Computed properties of Ti3Ru2Os (P-3m1)

Ti3Ru2Os was built from TiOs (Pm-3m) by replacing 66.7% of the Os by Ru in an ordered pattern.

PBEsol: plane-wave DFT (VASP), gave the structure
PET-OMAD-S: machine-learned potential, relaxed for itself

Computing times, on virtual CPUs of a shared Intel Xeon server
Method | k-points | One run
PBEsol (VASP) | 9×9×7 | 91 s on 1 CPU
TPSS (VASP) | 9×9×7 | 2.9 min on 2 CPUs
PET-OMAD-S | n/a | under 1 s on 1 CPU
One run is the wall time to compute the 6-atom cell from scratch, at fixed geometry with those k-points, plus any analysis of its bands, orbitals and charges, which differs between methods.

The thermal expansion is from quasi-harmonic theory to first order, for the perfect crystal. Against 85 measured crystals, PBEsol's mean coefficient was typically 8% off in insulators and 12% in metals, mostly too low, and one time in ten a quarter off or more. The phonons were computed in supercells, with k-meshes of their own and a smearing of 0.3 eV. The learned potential's expansion is only a rough guide: typically 10% off PBEsol's, and at times a third or more. A metal's electrons add a small part, which the learned potential leaves out. The heat capacity is that of harmonic phonons and any free electrons at the static lattice, with the work of expansion. Against 97 measured crystals, PBEsol's heat capacity was typically 1.5% off, and one time in ten 5% or more.

Formation energy (eV/atom): PBEsol gives −0.746, PET-OMAD-S gives −0.724
Volume per atom (Å³): PBEsol gives 14.19, PET-OMAD-S gives 14.19
Mean linear thermal expansion coefficient at 300 K (10⁻⁶/K): PBEsol gives 6.07, PET-OMAD-S gives 7.42
Heat capacity at constant pressure at 300 K (J/(K·mol of atoms)): PBEsol gives 23.0, PET-OMAD-S gives 23.1

It has no band gap in PBEsol, and the states at the Fermi level are mainly Ti d and Ru d.

At 0 K, PBEsol finds no imaginary vibration at the zone centre.

data_Ti3Ru2Os
_symmetry_space_group_name_H-M 'P-3m1'
_symmetry_Int_Tables_number 164
_cell_length_a 4.311
_cell_length_b 4.311
_cell_length_c 5.289
_cell_angle_alpha 90
_cell_angle_beta 90
_cell_angle_gamma 120
loop_
_atom_site_label
_atom_site_fract_x
_atom_site_fract_y
_atom_site_fract_z
Ti1 0 0 0.5
Ti2 0.3333 0.6667 0.1672
Ru1 0.6667 0.3333 0.3339
Os1 0 0 0